Relaxed structures: Hf5Nb3

Hydrostatic pressure was applied to Hf5Nb3. The atoms and the lattice relaxed at each pressure.

Hf5Nb3 (Pm), at 5 GPa, relaxed in LDA (VASP):
{"group": "Pm", "cell": {"a": 5.357, "b": 2.871, "c": 9.765, "beta": 90.89}, "sites": [["Hf", "1a", 0.1605, 0, 0.1294], ["Hf", "1a", 0.8557, 0, 0.8696], ["Hf", "1a", 0.8695, 0, 0.3787], ["Hf", "1b", 0.3544, 0.5, 0.8722], ["Hf", "1b", 0.6556, 0.5, 0.1239], ["Nb", "1a", 0.116, 0, 0.6248], ["Nb", "1b", 0.3768, 0.5, 0.381], ["Nb", "1b", 0.6114, 0.5, 0.6204]]}

Hf5Nb3 (Pm), at 10 GPa, relaxed in LDA (VASP):
{"group": "Pm", "cell": {"a": 5.302, "b": 2.833, "c": 9.689, "beta": 90.57}, "sites": [["Hf", "1a", 0.1558, 0, 0.1284], ["Hf", "1a", 0.8581, 0, 0.8706], ["Hf", "1a", 0.8711, 0, 0.3786], ["Hf", "1b", 0.3573, 0.5, 0.872], ["Hf", "1b", 0.6513, 0.5, 0.1244], ["Nb", "1a", 0.1165, 0, 0.6245], ["Nb", "1b", 0.3769, 0.5, 0.3801], ["Nb", "1b", 0.613, 0.5, 0.6213]]}

Hf5Nb3 (Pm), at 15 GPa, relaxed in LDA (VASP):
{"group": "Pm", "cell": {"a": 5.252, "b": 2.801, "c": 9.619, "beta": 90.38}, "sites": [["Hf", "1a", 0.152, 0, 0.1278], ["Hf", "1a", 0.86, 0, 0.8713], ["Hf", "1a", 0.8722, 0, 0.3784], ["Hf", "1b", 0.3593, 0.5, 0.872], ["Hf", "1b", 0.6479, 0.5, 0.1247], ["Nb", "1a", 0.1171, 0, 0.6244], ["Nb", "1b", 0.377, 0.5, 0.3796], ["Nb", "1b", 0.6145, 0.5, 0.6218]]}

Hf5Nb3 (Pm), at 20 GPa, relaxed in LDA (VASP):
{"group": "Pm", "cell": {"a": 5.208, "b": 2.771, "c": 9.554, "beta": 90.26}, "sites": [["Hf", "1a", 0.1485, 0, 0.1273], ["Hf", "1a", 0.8618, 0, 0.8719], ["Hf", "1a", 0.873, 0, 0.3782], ["Hf", "1b", 0.3613, 0.5, 0.8721], ["Hf", "1b", 0.6447, 0.5, 0.1249], ["Nb", "1a", 0.1178, 0, 0.6243], ["Nb", "1b", 0.377, 0.5, 0.3791], ["Nb", "1b", 0.6158, 0.5, 0.6223]]}
